Computed properties of FePd9Zn2 (P4/mmm)

The starting structure is a calculated one from the Alexandria database (agm005869966).

Method
We optimised the atoms and lattice with plane-wave PBEsol in Quantum ESPRESSO, keeping the symmetry. We then ran r2SCAN (VASP) on the result. For comparison we relaxed it with the machine-learned potential PET-OMat-S.

Computing times, on virtual CPUs of a shared AMD EPYC server
Method | k-points | One run
PBEsol (Quantum ESPRESSO) | 8×8×3 | 5.6 min on 16 CPUs
r2SCAN (VASP) | 8×8×3 | not given
PET-OMat-S | n/a | under 1 s on 1 CPU
PBEsol+DMFT (w2dynamics) | 10×10×4 | not given
One run is the wall time to compute the 12-atom cell from scratch, at fixed geometry with those k-points, plus any analysis of its bands, orbitals and charges, which differs between methods. DMFT's k-points and times are for primitive cells, which can have fewer atoms, and one run covers its bands and all the iterations of its loop.

The density of states is a broadened average over interpolated bands, and can be 20% or more from the value at the Fermi level itself. The spins were started parallel, and another order may lie lower.

Structure
data_FePd9Zn2
_symmetry_space_group_name_H-M 'P4/mmm'
_symmetry_Int_Tables_number 123
_cell_length_a 3.841
_cell_length_b 3.841
_cell_length_c 11.497
_cell_angle_alpha 90
_cell_angle_beta 90
_cell_angle_gamma 90
loop_
_atom_site_label
_atom_site_fract_x
_atom_site_fract_y
_atom_site_fract_z
Fe1 0 0 0
Zn1 0 0 0.3344
Pd1 0.5 0.5 0
Pd2 0 0.5 0.5
Pd3 0.5 0.5 0.3311
Pd4 0 0.5 0.1635

Stability
At 0 K, PET-OMat-S finds no imaginary vibration in a supercell of 48 atoms.

Properties
Property | PBEsol | PET-OMat-S | r2SCAN
Formation energy (eV/atom) | −0.245 | −0.253 | n/a
Spin moment per atom (μB) | 0.34 | n/a | 0.41
Volume per atom (Å³) | 14.14 | 14.85 | n/a
Bulk modulus (GPa) | n/a | 143 | n/a
Density of states within 0.4 eV of E_F (states/eV per atom) | 0.87 | n/a | 0.77

It has no band gap in PBEsol, and the states at the Fermi level are mainly Pd d. Dynamical mean-field theory (PBEsol+DMFT in w2dynamics; U = 6.6 eV and J = 0.82 eV on Fe d; U = 5.1 eV and J = 0.7 eV on Pd d) describes the paramagnet at 600 K. Such results depend on U and J. The paramagnet is a metal whose carriers scatter strongly off the large moments of Fe, so no mass enhancement is given. It has unscreened d moments of up to 2.9 μB.